Relaxed structures: Ag4Zn5

In Ag4Zn5, one Zn atom in 15 (next to 4 Ag and 8 Zn) was replaced by Ni, In or Au. All runs used one cell of 27 atoms, in which the atoms and the lattice relaxed.

Ag4Zn5 (I4/mmm), relaxed in PBEsol:
{"group": "I4/mmm", "cell": {"a": 8.239, "c": 3.998}, "sites": [["Ag", "8i", 0, 0.3222, 0], ["Zn", "2a", 0, 0, 0], ["Zn", "8h", 0.1642, 0.1642, 0.5]]}

Ag4Zn5 (I4/mmm), relaxed in r2SCAN+rVV10:
{"group": "I4/mmm", "cell": {"a": 8.237, "c": 4.025}, "sites": [["Ag", "8i", 0, 0.3221, 0], ["Zn", "2a", 0, 0, 0], ["Zn", "8h", 0.1637, 0.1637, 0.5]]}

Ag4Zn5 (I4/mmm), relaxed in HSE06:
{"group": "I4/mmm", "cell": {"a": 8.365, "c": 4.113}, "sites": [["Ag", "8i", 0, 0.3226, 0], ["Zn", "2a", 0, 0, 0], ["Zn", "8h", 0.1645, 0.1645, 0.5]]}

Ag4Zn5 (I4/mmm), relaxed in HSE12s:
{"group": "I4/mmm", "cell": {"a": 8.389, "c": 4.131}, "sites": [["Ag", "8i", 0, 0.323, 0], ["Zn", "2a", 0, 0, 0], ["Zn", "8h", 0.1646, 0.1646, 0.5]]}

Ni substituting for Zn (next to 4 Ag and 8 Zn) in Ag4Zn5 (I4/mmm), 1 in 15, relaxed in r2SCAN:
{"group": "I4/mmm", "cell": {"a": 8.241, "c": 12.135}, "sites": [["Ag", "8i", 0, 0.3257, 0], ["Ag", "16n", 0, 0.3199, 0.3311], ["Ni", "2a", 0, 0, 0], ["Zn", "4e", 0, 0, 0.3336], ["Zn", "8h", 0.1641, 0.1641, 0.5], ["Zn", "16m", 0.16, 0.16, 0.1598]]}

Ni substituting for Zn (next to 4 Ag and 8 Zn) in Ag4Zn5 (I4/mmm), 1 in 15, relaxed in PBEsol:
{"group": "I4/mmm", "cell": {"a": 8.191, "c": 12.006}, "sites": [["Ag", "8i", 0, 0.3261, 0], ["Ag", "16n", 0, 0.3203, 0.3312], ["Ni", "2a", 0, 0, 0], ["Zn", "4e", 0, 0, 0.3336], ["Zn", "8h", 0.1647, 0.1647, 0.5], ["Zn", "16m", 0.1605, 0.1605, 0.1602]]}

Ni substituting for Zn (next to 4 Ag and 8 Zn) in Ag4Zn5 (I4/mmm), 1 in 15, relaxed in r2SCAN+rVV10:
{"group": "I4/mmm", "cell": {"a": 8.196, "c": 12.065}, "sites": [["Ag", "8i", 0, 0.3257, 0], ["Ag", "16n", 0, 0.3201, 0.3312], ["Ni", "2a", 0, 0, 0], ["Zn", "4e", 0, 0, 0.3336], ["Zn", "8h", 0.1642, 0.1642, 0.5], ["Zn", "16m", 0.1603, 0.1603, 0.1602]]}

Ni substituting for Zn (next to 4 Ag and 8 Zn) in Ag4Zn5 (I4/mmm), 1 in 15, relaxed in HSE06:
{"group": "I4/mmm", "cell": {"a": 8.285, "c": 12.426}, "sites": [["Ag", "8i", 0, 0.3262, 0], ["Ag", "16n", 0, 0.3207, 0.3311], ["Ni", "2a", 0, 0, 0], ["Zn", "4e", 0, 0, 0.3334], ["Zn", "8h", 0.1646, 0.1646, 0.5], ["Zn", "16m", 0.1606, 0.1606, 0.1591]]}

Ni substituting for Zn (next to 4 Ag and 8 Zn) in Ag4Zn5 (I4/mmm), 1 in 15, relaxed in HSE12s:
{"group": "I4/mmm", "cell": {"a": 8.463, "c": 12.025}, "sites": [["Ag", "8i", 0, 0.327, 0], ["Ag", "16n", 0, 0.3202, 0.3308], ["Ni", "2a", 0, 0, 0], ["Zn", "4e", 0, 0, 0.3329], ["Zn", "8h", 0.1652, 0.1652, 0.5], ["Zn", "16m", 0.1599, 0.1599, 0.1584]]}

In substituting for Zn (next to 4 Ag and 8 Zn) in Ag4Zn5 (I4/mmm), 1 in 15, relaxed in r2SCAN:
{"group": "I4/mmm", "cell": {"a": 8.566, "c": 11.616}, "sites": [["Ag", "8i", 0, 0.3291, 0], ["Ag", "16n", 0, 0.3204, 0.3329], ["In", "2a", 0, 0, 0], ["Zn", "4e", 0, 0, 0.3312], ["Zn", "8h", 0.1635, 0.1635, 0.5], ["Zn", "16m", 0.1699, 0.1699, 0.1692]]}

In substituting for Zn (next to 4 Ag and 8 Zn) in Ag4Zn5 (I4/mmm), 1 in 15, relaxed in PBEsol:
{"group": "I4/mmm", "cell": {"a": 8.479, "c": 11.574}, "sites": [["Ag", "8i", 0, 0.3294, 0], ["Ag", "16n", 0, 0.3208, 0.3328], ["In", "2a", 0, 0, 0], ["Zn", "4e", 0, 0, 0.3312], ["Zn", "8h", 0.164, 0.164, 0.5], ["Zn", "16m", 0.1701, 0.1701, 0.169]]}

In substituting for Zn (next to 4 Ag and 8 Zn) in Ag4Zn5 (I4/mmm), 1 in 15, relaxed in r2SCAN+rVV10:
{"group": "I4/mmm", "cell": {"a": 8.509, "c": 11.568}, "sites": [["Ag", "8i", 0, 0.3292, 0], ["Ag", "16n", 0, 0.3207, 0.3329], ["In", "2a", 0, 0, 0], ["Zn", "4e", 0, 0, 0.3313], ["Zn", "8h", 0.1636, 0.1636, 0.5], ["Zn", "16m", 0.1698, 0.1698, 0.1692]]}

In substituting for Zn (next to 4 Ag and 8 Zn) in Ag4Zn5 (I4/mmm), 1 in 15, relaxed in HSE06:
{"group": "I4/mmm", "cell": {"a": 8.667, "c": 11.734}, "sites": [["Ag", "8i", 0, 0.3292, 0], ["Ag", "16n", 0, 0.3213, 0.3329], ["In", "2a", 0, 0, 0], ["Zn", "4e", 0, 0, 0.3319], ["Zn", "8h", 0.1644, 0.1644, 0.5], ["Zn", "16m", 0.1697, 0.1697, 0.1691]]}

In substituting for Zn (next to 4 Ag and 8 Zn) in Ag4Zn5 (I4/mmm), 1 in 15, relaxed in HSE12s:
{"group": "I4/mmm", "cell": {"a": 8.699, "c": 11.763}, "sites": [["Ag", "8i", 0, 0.3294, 0], ["Ag", "16n", 0, 0.3217, 0.3329], ["In", "2a", 0, 0, 0], ["Zn", "4e", 0, 0, 0.3322], ["Zn", "8h", 0.1646, 0.1646, 0.5], ["Zn", "16m", 0.1695, 0.1695, 0.1691]]}

Au substituting for Zn (next to 4 Ag and 8 Zn) in Ag4Zn5 (I4/mmm), 1 in 15, relaxed in r2SCAN:
{"group": "I4/mmm", "cell": {"a": 8.47, "c": 11.739}, "sites": [["Ag", "8i", 0, 0.332, 0], ["Ag", "16n", 0, 0.3188, 0.3311], ["Au", "2a", 0, 0, 0], ["Zn", "4e", 0, 0, 0.3325], ["Zn", "8h", 0.1638, 0.1638, 0.5], ["Zn", "16m", 0.1658, 0.1658, 0.1644]]}

Au substituting for Zn (next to 4 Ag and 8 Zn) in Ag4Zn5 (I4/mmm), 1 in 15, relaxed in PBEsol:
{"group": "I4/mmm", "cell": {"a": 8.404, "c": 11.643}, "sites": [["Ag", "8i", 0, 0.332, 0], ["Ag", "16n", 0, 0.3193, 0.3312], ["Au", "2a", 0, 0, 0], ["Zn", "4e", 0, 0, 0.3324], ["Zn", "8h", 0.1643, 0.1643, 0.5], ["Zn", "16m", 0.1662, 0.1662, 0.1644]]}

Au substituting for Zn (next to 4 Ag and 8 Zn) in Ag4Zn5 (I4/mmm), 1 in 15, relaxed in r2SCAN+rVV10:
{"group": "I4/mmm", "cell": {"a": 8.425, "c": 11.664}, "sites": [["Ag", "8i", 0, 0.3319, 0], ["Ag", "16n", 0, 0.3191, 0.3312], ["Au", "2a", 0, 0, 0], ["Zn", "4e", 0, 0, 0.3324], ["Zn", "8h", 0.1639, 0.1639, 0.5], ["Zn", "16m", 0.1659, 0.1659, 0.1646]]}

Au substituting for Zn (next to 4 Ag and 8 Zn) in Ag4Zn5 (I4/mmm), 1 in 15, relaxed in HSE06:
{"group": "I4/mmm", "cell": {"a": 8.543, "c": 11.933}, "sites": [["Ag", "8i", 0, 0.3319, 0], ["Ag", "16n", 0, 0.3198, 0.3312], ["Au", "2a", 0, 0, 0], ["Zn", "4e", 0, 0, 0.3328], ["Zn", "8h", 0.1643, 0.1643, 0.5], ["Zn", "16m", 0.1657, 0.1657, 0.1641]]}

Au substituting for Zn (next to 4 Ag and 8 Zn) in Ag4Zn5 (I4/mmm), 1 in 15, relaxed in HSE12s:
{"group": "I4/mmm", "cell": {"a": 8.568, "c": 11.977}, "sites": [["Ag", "8i", 0, 0.332, 0], ["Ag", "16n", 0, 0.3202, 0.3312], ["Au", "2a", 0, 0, 0], ["Zn", "4e", 0, 0, 0.3328], ["Zn", "8h", 0.1643, 0.1643, 0.5], ["Zn", "16m", 0.1656, 0.1656, 0.164]]}
